Monoclinic ScNi2VO6 from first principles

The starting structure is that of MnVO3 (P21/m), with Mn replaced by Ni, and the V on one of its sites replaced by Sc.

VASP relaxed the atoms and the lattice in PBE+U, with PBE PAW potentials (O, Sc_sv, V_pv, Ni_pv), a 520 eV cutoff, Gaussian smearing of 0.05 eV, U = 3.25 eV on V d, U = 6.2 eV on Ni d and 5×3×4 k-points along the computed cell's own vectors. r2SCAN was run once at that geometry, with no U, from the same starting spins. The spins are collinear and spin–orbit coupling is left out, so no moment has an orbital part. An atom's moment is the part within a sphere round it, so the atoms' moments needn't add up to the cell's. In a test, such moments on V to Ni lay typically 0.2 to 0.4 μB from measured ordered moments. In a test, a search of spin orders like the one below ended with antiparallel spins for three in four known antiferromagnets, and with parallel ones for seven in eight ferromagnets.

Computing times, on virtual CPUs of a shared server
Method | k-points | Work | Runs | Total CPU time
PBE+U (VASP) | 5×3×4 | 1 cell of 20 atoms, relaxed | 10 | 3.8 h
r2SCAN (VASP) | 5×3×4 | 1 cell of 20 atoms, fixed geometry | 1 | 33 min
A total includes any relaxation, mostly from another method's geometry, and further runs for band edges, spin states, other properties or references, whose cells and meshes can differ.

A machine-learned potential finds that the relaxed structure, once disturbed, distorts and gains about 80 meV per atom or more. The PBE+U formation energy is against the pure elements, each relaxed by the same method but with no U on V or Ni. It includes the fitted corrections of Wang et al. (2021) that the Materials Project uses: −0.687 eV for each O, −1.700 eV for each V and −2.541 eV for each Ni. In a test on known compounds, such values lay typically 0.05 eV per atom from measured enthalpies, and over 0.18 in one case of ten. It doesn't show whether the crystal is stable against other compounds.

Net spin moment of the 20-atom cell: PBE+U gives 8.00 μB, r2SCAN gives 7.99 μB
Formation energy: PBE+U gives −2.157 eV/atom
Volume: PBE+U gives 10.38 Å³ per atom

In PBE+U the state given has parallel spins, and a gap at the computed k-points. Its spins started with sizes of 3 μB on V and 1 μB on Ni. The crystal was first relaxed from a start with parallel spins, and two other patterns of signs were then tried at that geometry. The first state is the one given. The nearest other had antiparallel spins that cancel, and lay within 1 meV per atom of Ni of it, above or below. So small a difference leaves the true order open. The relaxation kept the symmetry of the atoms and their starting spins. Any distortions of under 0.02 Å were then averaged out.

The crystal is monoclinic, P21/m (No. 11), with a = 5.166 Å, b = 7.560 Å, c = 5.317 Å, β = 91.2°. These and the sites are of the conventional cell, and the computed one has 20 atoms.

Element | Site | Position | Spin moment in PBE+U (μB) | Spin moment in r2SCAN (μB)
O | 2e | 0.1336, 1/4, 0.0664 | 0.04 | 0.09
O | 2e | 0.3720, 1/4, 0.5808 | 0.04 | 0.10
O | 4f | 0.6964, 0.0697, 0.1649 | 0.04 | 0.09
O | 4f | 0.1517, 0.5682, 0.3042 | 0.04 | 0.08
Sc | 2d | 1/2, 0, 1/2 | 0.01 | 0.00
V | 2a | 0, 0, 0 | 0.09 | 0.04
Ni | 2e | 0.4945, 3/4, 0.0465 | 1.78 | 1.65
Ni | 2e | 0.0045, 1/4, 0.4634 | 1.78 | 1.65